Relaxed structures: Li2ZnSi

Films of Li2ZnSi with (110) faces were cut to different thicknesses. Each has the bulk's composition, and bare surfaces. The in-plane lattice was held at the bulk's, and all atoms relaxed.

Li2ZnSi (F-43m), relaxed in PBEsol (VASP):
{"group": "F-43m", "cell": {"a": 5.976}, "sites": [["Li", "4a", 0, 0, 0], ["Li", "4c", 0.25, 0.25, 0.25], ["Si", "4d", 0.25, 0.25, 0.75], ["Zn", "4b", 0, 0, 0.5]]}

The (110) surface of Li2ZnSi (F-43m), 4.2 Å film, relaxed in PBEsol (VASP):
8
Lattice="5.9763 0 0 0 4.2259 0 0 0 15.1129" pbc="T T F"
Li 4.695 0 6.241
Li 2.763 2.113 6.278
Si 1.349 0 6.654
Zn 0.157 2.113 6.851
Zn 3.145 0 8.262
Si 4.338 2.113 8.459
Li 5.751 0 8.835
Li 1.707 2.113 8.872

The (110) surface of Li2ZnSi (F-43m), 6.3 Å film, relaxed in PBEsol (VASP):
12
Lattice="5.9763 0 0 0 4.2259 0 0 0 17.2259" pbc="T T F"
Li 2.442 2.113 5.359
Li 4.462 0 6.449
Si 1.541 0 6.462
Zn 0.223 2.113 6.764
Li 0.133 0 8.613
Zn 3.036 0 8.613
Li 1.9 2.113 8.613
Si 4.49 2.113 8.613
Zn 0.223 2.113 10.461
Si 1.541 0 10.764
Li 4.462 0 10.777
Li 2.442 2.113 11.867

The (110) surface of Li2ZnSi (F-43m), 8.5 Å film, relaxed in PBEsol (VASP):
16
Lattice="5.9763 0 0 0 4.2259 0 0 0 19.3388" pbc="T T F"
Li 2.648 2.113 5.726
Si 1.483 0 6.547
Li 4.431 0 6.553
Zn 0.158 2.113 6.678
Li 1.718 2.113 8.529
Si 4.429 2.113 8.494
Li 0.046 0 8.655
Zn 3.017 0 8.746
Zn 0.029 2.113 10.593
Li 3.034 2.113 10.684
Si 1.441 0 10.844
Li 4.706 0 10.809
Zn 3.146 0 12.661
Li 1.443 2.113 12.786
Si 4.471 2.113 12.791
Li 5.636 0 13.613
